Relaxed structures: SrPdNiGa5

Films of SrPdNiGa5 with (010) faces were cut to different thicknesses. Each has the bulk's composition, and bare surfaces. Indices refer to the conventional cell of the ordered crystal (Imm2). The in-plane lattice was held at the bulk's, and all atoms relaxed.

The (010) surface of SrPdNiGa5 (Imm2), 7.1 Å film, relaxed in r2SCAN:
16
Lattice="4.0557 0 0 0 9.9439 0 0 0 19.4339" pbc="T T F"
Ga 2.028 8.345 6.703
Ga 2.028 1.865 6.8
Ga 0 0.094 7.243
Ni 0 2.263 7.933
Sr 2.028 4.987 7.867
Pd 0 7.668 7.952
Ga 2.028 1.385 9.346
Ga 2.028 8.449 9.488
Ga 0 3.477 9.946
Ga 0 6.357 10.087
Pd 2.028 2.696 11.482
Ni 2.028 7.235 11.5
Sr 0 0.015 11.566
Ga 2.028 5.066 12.191
Ga 0 6.837 12.634
Ga 0 3.373 12.731

The (010) surface of SrPdNiGa5 (Imm2), 7.1 Å film, relaxed in PBEsol:
16
Lattice="4.0182 0 0 0 9.874 0 0 0 19.4339" pbc="T T F"
Ga 2.009 8.286 6.667
Ga 2.009 1.852 6.766
Ga 0 0.088 7.39
Ni 0 2.293 7.95
Sr 2.009 4.94 7.872
Pd 0 7.567 7.945
Ga 2.009 1.368 9.332
Ga 2.009 8.416 9.451
Ga 0 3.479 9.983
Ga 0 6.305 10.102
Pd 2.009 2.63 11.489
Ni 2.009 7.23 11.484
Sr 0 0.003 11.562
Ga 2.009 5.025 12.044
Ga 0 6.789 12.668
Ga 0 3.349 12.767

The (010) surface of SrPdNiGa5 (Imm2), 14.2 Å film, relaxed in r2SCAN:
32
Lattice="4.0557 0 0 0 9.9439 0 0 0 26.5551" pbc="T T F"
Ga 2.028 8.476 6.686
Ga 2.028 1.869 6.762
Ga 0 0.151 7.054
Ni 0 2.278 7.935
Pd 0 7.729 7.936
Sr 2.028 5.025 7.951
Ga 2.028 1.312 9.308
Ga 2.028 8.509 9.462
Ga 0 3.346 10.015
Ga 0 6.632 10.172
Ga 2.028 5.017 11.379
Pd 2.028 2.614 11.487
Ni 2.028 7.279 11.527
Sr 0 9.913 11.615
Ga 0 6.497 12.791
Ga 0 3.41 12.894
Ga 2.028 8.382 13.661
Ga 2.028 1.525 13.764
Sr 2.028 4.941 14.94
Ni 0 2.307 15.028
Pd 0 7.586 15.068
Ga 0 0.045 15.176
Ga 2.028 1.66 16.383
Ga 2.028 8.318 16.54
Ga 0 3.537 17.093
Ga 0 6.284 17.247
Sr 0 0.053 18.604
Pd 2.028 2.757 18.619
Ni 2.028 7.25 18.62
Ga 2.028 5.123 19.501
Ga 0 6.841 19.793
Ga 0 3.504 19.869

The (010) surface of SrPdNiGa5 (Imm2), 14.2 Å film, relaxed in PBEsol:
32
Lattice="4.0182 0 0 0 9.874 0 0 0 26.5551" pbc="T T F"
Ga 2.009 1.886 6.721
Ga 2.009 8.419 6.677
Ga 0 0.151 7.213
Ni 0 2.322 7.944
Sr 2.009 4.986 7.966
Pd 0 7.636 7.95
Ga 2.009 1.306 9.289
Ga 2.009 8.44 9.455
Ga 0 3.374 10.029
Ga 0 6.534 10.176
Ga 2.009 4.973 11.389
Pd 2.009 2.567 11.48
Ni 2.009 7.239 11.533
Sr 0 9.829 11.611
Ga 0 6.429 12.806
Ga 0 3.401 12.895
Ga 2.009 1.492 13.749
Ga 2.009 8.338 13.66
Sr 2.009 4.892 14.944
Ni 0 2.302 15.022
Pd 0 7.504 15.075
Ga 0 0.036 15.166
Ga 2.009 1.597 16.379
Ga 2.009 8.311 16.526
Ga 0 3.503 17.1
Ga 0 6.244 17.266
Sr 0 0.049 18.589
Pd 2.009 2.699 18.605
Ni 2.009 7.259 18.611
Ga 2.009 5.088 19.342
Ga 0 6.823 19.834
Ga 0 3.482 19.878

The (010) surface of SrPdNiGa5 (Imm2), 17.8 Å film, relaxed in r2SCAN:
40
Lattice="4.0557 0 0 0 9.9439 0 0 0 30.1156" pbc="T T F"
Ga 2.028 8.487 6.679
Ga 2.028 1.891 6.751
Ga 0 0.164 7.067
Ni 0 2.296 7.928
Pd 0 7.74 7.937
Sr 2.028 5.037 7.954
Ga 2.028 1.334 9.296
Ga 2.028 8.513 9.454
Ga 0 3.36 10.011
Ga 0 6.63 10.168
Ga 2.028 5.025 11.405
Pd 2.028 2.626 11.484
Ni 2.028 7.284 11.519
Sr 0 9.92 11.584
Ga 0 6.472 12.797
Ga 0 3.429 12.918
Ga 2.028 8.375 13.638
Ga 2.028 1.563 13.756
Ga 0 0.046 15.058
Ni 0 2.315 15.058
Sr 2.028 4.939 15.058
Pd 0 7.58 15.058
Ga 2.028 1.563 16.359
Ga 2.028 8.375 16.478
Ga 0 3.429 17.197
Ga 0 6.472 17.318
Sr 0 9.92 18.531
Pd 2.028 2.626 18.632
Ni 2.028 7.284 18.597
Ga 2.028 5.025 18.711
Ga 0 6.63 19.948
Ga 0 3.36 20.105
Ga 2.028 8.513 20.662
Ga 2.028 1.334 20.82
Ni 0 2.296 22.188
Sr 2.028 5.037 22.162
Pd 0 7.74 22.178
Ga 0 0.164 23.049
Ga 2.028 1.891 23.364
Ga 2.028 8.487 23.436

The (010) surface of SrPdNiGa5 (Imm2), 17.8 Å film, relaxed in PBEsol:
40
Lattice="4.0182 0 0 0 9.874 0 0 0 30.1156" pbc="T T F"
Ga 2.009 1.9 6.72
Ga 2.009 8.411 6.663
Ga 0 0.158 7.214
Ni 0 2.33 7.944
Sr 2.009 4.995 7.972
Pd 0 7.645 7.95
Ga 2.009 1.334 9.287
Ga 2.009 8.453 9.447
Ga 0 3.388 10.033
Ga 0 6.534 10.173
Ga 2.009 4.985 11.424
Pd 2.009 2.583 11.484
Ni 2.009 7.25 11.522
Sr 0 9.841 11.584
Ga 0 6.418 12.809
Ga 0 3.415 12.923
Ga 2.009 8.338 13.636
Ga 2.009 1.534 13.751
Ga 0 0.045 15.058
Ni 0 2.315 15.058
Sr 2.009 4.898 15.058
Pd 0 7.512 15.058
Ga 2.009 1.534 16.365
Ga 2.009 8.338 16.479
Ga 0 3.415 17.193
Ga 0 6.418 17.306
Sr 0 9.841 18.532
Pd 2.009 2.583 18.631
Ni 2.009 7.25 18.594
Ga 2.009 4.985 18.692
Ga 0 6.534 19.943
Ga 0 3.388 20.083
Ga 2.009 8.453 20.669
Ga 2.009 1.334 20.829
Sr 2.009 4.995 22.143
Ni 0 2.33 22.171
Pd 0 7.645 22.166
Ga 0 0.158 22.902
Ga 2.009 1.9 23.396
Ga 2.009 8.411 23.453
